Relaxed structures: Ti6TeSe3

In Ti6TeSe3, every Ti atom was replaced by Sn or Hf. Each began in the structure of Ti6TeSe3, and the atoms and the lattice relaxed within its symmetry.

Ti6TeSe3 (Amm2), relaxed in r2SCAN+rVV10:
{"group": "Amm2", "cell": {"a": 4.797, "b": 4.798, "c": 17.018}, "sites": [["Se", "2a", 0, 0, 0.1549], ["Se", "2b", 0.5, 0, 0.3493], ["Se", "2b", 0.5, 0, 0.6559], ["Te", "2a", 0, 0, 0.828], ["Ti", "2a", 0, 0, 0.4085], ["Ti", "2a", 0, 0, 0.5968], ["Ti", "2a", 0, 0, 0.9993], ["Ti", "2b", 0.5, 0, 0.0972], ["Ti", "2b", 0.5, 0, 0.5018], ["Ti", "2b", 0.5, 0, 0.9083]]}

Sn6TeSe3 (Amm2), unstable to distortion according to a learned potential, relaxed in rVV10:
{"group": "Amm2", "cell": {"a": 5.888, "b": 5.889, "c": 17.911}, "sites": [["Se", "2a", 0, 0, 0.1527], ["Se", "2b", 0.5, 0, 0.3222], ["Se", "2b", 0.5, 0, 0.6563], ["Sn", "2a", 0, 0, 0.3838], ["Sn", "2a", 0, 0, 0.6342], ["Sn", "2a", 0, 0, 0.9957], ["Sn", "2b", 0.5, 0, 0.1666], ["Sn", "2b", 0.5, 0, 0.499], ["Sn", "2b", 0.5, 0, 0.8831], ["Te", "2a", 0, 0, 0.8063]]}

Hf6TeSe3 (Amm2), held on the lattice of Ti6TeSe3, relaxed in r2SCAN+rVV10:
{"group": "Amm2", "cell": {"a": 4.797, "b": 4.798, "c": 17.017}, "sites": [["Hf", "2a", 0, 0, 0.0009], ["Hf", "2a", 0, 0, 0.3962], ["Hf", "2a", 0, 0, 0.6092], ["Hf", "2b", 0.5, 0, 0.1097], ["Hf", "2b", 0.5, 0, 0.5016], ["Hf", "2b", 0.5, 0, 0.896], ["Se", "2a", 0, 0, 0.1715], ["Se", "2b", 0.5, 0, 0.3315], ["Se", "2b", 0.5, 0, 0.6715], ["Te", "2a", 0, 0, 0.8118]]}

Hf6TeSe3 (Amm2), held on the lattice of Ti6TeSe3, relaxed in rVV10:
{"group": "Amm2", "cell": {"a": 4.84, "b": 4.84, "c": 17.233}, "sites": [["Hf", "2a", 0, 0, 0.0009], ["Hf", "2a", 0, 0, 0.3971], ["Hf", "2a", 0, 0, 0.6078], ["Hf", "2b", 0.5, 0, 0.1085], ["Hf", "2b", 0.5, 0, 0.5016], ["Hf", "2b", 0.5, 0, 0.897], ["Se", "2a", 0, 0, 0.1729], ["Se", "2b", 0.5, 0, 0.33], ["Se", "2b", 0.5, 0, 0.6728], ["Te", "2a", 0, 0, 0.8112]]}
